Relaxed structures: HfTa2C3

The outermost plane of Ta on both faces of a (001) film of HfTa2C3 was replaced by Al, Nb or W. The film has 12 atoms in its cell. They relaxed, at the in-plane lattice that an earlier step gave it.

A (001) film of HfTa2C3, about 10 Å thick ({110} on the underlying cubic axes), relaxed in PBE (VASP):
12
Lattice="4.5296 0 0 0 3.1996 0 0 0 21.0835" pbc="T T F"
C 0 1.6 6.497
Ta 2.265 1.6 6.712
Hf 0 0 8.094
C 2.265 0 8.114
Ta 2.265 1.6 9.735
C 0 1.6 9.767
Ta 0 0 11.349
C 2.265 0 11.317
C 0 1.6 12.97
Hf 2.265 1.6 12.99
Ta 0 0 14.371
C 2.265 0 14.587

A (001) film of HfTa2C3, about 10 Å thick ({110} on the underlying cubic axes), with Al for the outermost Ta, relaxed in PBE (VASP):
12
Lattice="4.5296 0 0 0 3.1996 0 0 0 21.09" pbc="T T F"
C 0 1.6 6.543
Al 2.265 1.6 6.797
Hf 0 0 8.032
C 2.265 0 8.164
C 0 1.6 9.775
Ta 2.265 1.6 9.779
Ta 0 0 11.311
C 2.265 0 11.315
C 0 1.6 12.926
Hf 2.265 1.6 13.058
Al 0 0 14.293
C 2.265 0 14.547

A (001) film of HfTa2C3, about 10 Å thick ({110} on the underlying cubic axes), with Nb for the outermost Ta, relaxed in PBE (VASP):
12
Lattice="4.5296 0 0 0 3.1996 0 0 0 21.09" pbc="T T F"
C 0 1.6 6.507
Nb 2.265 1.6 6.714
Hf 0 0 8.094
C 2.265 0 8.127
Ta 2.265 1.6 9.73
C 0 1.6 9.771
C 2.265 0 11.319
Ta 0 0 11.36
C 0 1.6 12.963
Hf 2.265 1.6 12.996
Nb 0 0 14.376
C 2.265 0 14.583

A (001) film of HfTa2C3, about 10 Å thick ({110} on the underlying cubic axes), with W for the outermost Ta, relaxed in PBE (VASP):
12
Lattice="4.5296 0 0 0 3.1996 0 0 0 21.09" pbc="T T F"
C 0 1.6 6.511
W 2.265 1.6 6.803
Hf 0 0 8.081
C 2.265 0 8.12
Ta 2.265 1.6 9.724
C 0 1.6 9.789
C 2.265 0 11.301
Ta 0 0 11.366
C 0 1.6 12.97
Hf 2.265 1.6 13.009
W 0 0 14.287
C 2.265 0 14.579
